Relaxed structures: BiSbI6

Sheets with different numbers of (0001) layers were taken from layered BiSbI6, stacked as in the bulk. Each sheet stands free in vacuum, and its atoms and in-plane lattice relaxed.

A sheet of BiSbI6 (P312), 1 layer, relaxed in PBE+D3(BJ) (VASP):
8
Lattice="7.4739 0 0 -3.7369 6.4726 0 0 0 16.578" pbc="T T F"
I 2.443 0.003 6.484
I 6.25 2.114 6.484
I 2.518 4.356 6.484
Sb 0 0 8.289
Bi 3.737 2.158 8.289
I 5.031 0.003 10.094
I 1.224 2.114 10.094
I 4.956 4.356 10.094

A sheet of BiSbI6 (P312), 2 layers, relaxed in PBE+D3(BJ) (VASP):
16
Lattice="7.4578 0 0 -3.7289 6.4587 0 0 0 23.4869" pbc="T T F"
I 2.433 0.01 6.472
I 6.233 2.102 6.472
I 2.521 4.347 6.472
Sb 0 0 8.281
Bi 3.729 2.153 8.292
I 1.2 2.148 10.069
I -2.469 4.345 10.069
I 1.269 6.424 10.069
I -1.2 2.148 13.418
I 2.469 4.345 13.418
I -1.269 6.424 13.418
Sb 0 0 15.206
Bi 3.729 2.153 15.195
I 5.025 0.01 17.015
I 1.225 2.102 17.015
I 4.937 4.347 17.015
